Monoclinic PtAu2NiSi4 from first principles

PtAu2NiSi4 was modelled from PtPd2NiSi4 (Pm; itself made from NiSi by substitution) by replacing Pd by Au.

Structure relaxed by PBE in the program VASP. Relaxed separately: the machine-learned potential MACE-MPA-0 and r2SCAN+rVV10 (VASP).

Computing times, on virtual CPUs of a shared server
Method | k-points | One run
PBE (VASP) | 7×11×7 | 2.8 min on 2 CPUs
r2SCAN+rVV10 (VASP) | 7×11×7 | 4.2 min on 16 CPUs
MACE-MPA-0 | n/a | under 1 s on 1 CPU
One run is the wall time to compute the 8-atom cell from scratch, at fixed geometry with those k-points, plus any analysis of its bands, orbitals and charges, which differs between methods.

The density of states is a broadened average over interpolated bands, and can be 20% or more from the value at the Fermi level itself. The properties listed below are for a state with no moment on Ni.

The crystal is monoclinic (Pm). Its primitive cell in fractional coordinates:
a, b, c = 5.249, 3.736, 6.749 Å; α, β, γ = 90°, 89.07°, 90°
Si 0.8375 0.5 0.5846
Si 0.1848 0 0.4252
Si 0.1786 0.5 0.8844
Si 0.8045 0 0.0497
Ni 0.9992 0 0.7302
Au 0.4964 0 0.7741
Au 0.4981 0.5 0.3361
Pt 0.0009 0.5 0.2157

Method | Formation energy (eV/atom) | Volume per atom (Å³) | Bulk modulus (GPa) | Density of states at E_F (states/eV per atom)
PBE | −0.238 | 16.54 | n/a | 0.29
MACE-MPA-0 | −0.235 | 16.56 | 94 | n/a
r2SCAN+rVV10 | n/a | 16.10 | n/a | 0.26

It has no band gap in PBE.

At 0 K, MACE-MPA-0 finds no imaginary vibration in a supercell of 64 atoms.